Relaxed structures: Bi6S2Te7

In Bi6S2Te7, every Bi atom was replaced by Ga or In. Each began in the structure of Bi6S2Te7, and the atoms and the lattice relaxed within its symmetry.

Bi6S2Te7 (C2/m), relaxed in r2SCAN (VASP):
{"group": "C2/m", "cell": {"a": 21.63, "b": 4.337, "c": 14.562, "beta": 130.14}, "sites": [["Bi", "4i", 0.0244, 0.5, 0.3577], ["Bi", "4i", 0.1319, 0, 0.9602], ["Bi", "4i", 0.1991, 0, 0.6992], ["S", "4i", 0.0275, 0, 0.2405], ["Te", "2c", 0, 0, 0.5], ["Te", "4i", 0.1172, 0.5, 0.094], ["Te", "4i", 0.1702, 0.5, 0.8352], ["Te", "4i", 0.2098, 0.5, 0.5627]]}

Bi6S2Te7 (C2/m), relaxed in PBEsol (VASP):
{"group": "C2/m", "cell": {"a": 20.379, "b": 4.295, "c": 14.074, "beta": 128.44}, "sites": [["Bi", "4i", 0.0294, 0.5, 0.3572], ["Bi", "4i", 0.127, 0, 0.9619], ["Bi", "4i", 0.2018, 0, 0.6996], ["S", "4i", 0.0375, 0, 0.2398], ["Te", "2c", 0, 0, 0.5], ["Te", "4i", 0.109, 0.5, 0.0988], ["Te", "4i", 0.1705, 0.5, 0.8377], ["Te", "4i", 0.2197, 0.5, 0.5647]]}

Bi6S2Te7 (C2/m), relaxed in LDA (SIESTA) (doubtful: it relaxed to a cell whose proportions differ from the given one's by over 8%):
{"group": "C2/m", "cell": {"a": 19.768, "b": 4.308, "c": 13.876, "beta": 127.28}, "sites": [["Bi", "4i", 0.0331, 0.5, 0.3571], ["Bi", "4i", 0.124, 0, 0.9642], ["Bi", "4i", 0.2018, 0, 0.7007], ["S", "4i", 0.0451, 0, 0.239], ["Te", "2c", 0, 0, 0.5], ["Te", "4i", 0.1064, 0.5, 0.1043], ["Te", "4i", 0.1707, 0.5, 0.8404], ["Te", "4i", 0.2243, 0.5, 0.5679]]}

In6S2Te7 (C2/m), unstable to distortion according to a learned potential, relaxed in PBEsol (VASP):
{"group": "C2/m", "cell": {"a": 19.03, "b": 4.149, "c": 13.433, "beta": 127.11}, "sites": [["In", "4i", 0.032, 0.5, 0.3542], ["In", "4i", 0.1171, 0, 0.9525], ["In", "4i", 0.199, 0, 0.6987], ["S", "4i", 0.0416, 0, 0.2444], ["Te", "2c", 0, 0, 0.5], ["Te", "4i", 0.1142, 0.5, 0.0964], ["Te", "4i", 0.1651, 0.5, 0.8346], ["Te", "4i", 0.2158, 0.5, 0.5643]]}

In6S2Te7 (C2/m), unstable to distortion according to a learned potential, relaxed in LDA (SIESTA) (doubtful: it relaxed to a cell whose proportions differ from the given one's by over 8%):
{"group": "C2/m", "cell": {"a": 18.682, "b": 4.147, "c": 13.259, "beta": 126.43}, "sites": [["In", "4i", 0.0329, 0.5, 0.3538], ["In", "4i", 0.1169, 0, 0.9554], ["In", "4i", 0.1989, 0, 0.6997], ["S", "4i", 0.0438, 0, 0.2425], ["Te", "2c", 0, 0, 0.5], ["Te", "4i", 0.1123, 0.5, 0.0996], ["Te", "4i", 0.1658, 0.5, 0.8363], ["Te", "4i", 0.2172, 0.5, 0.5651]]}
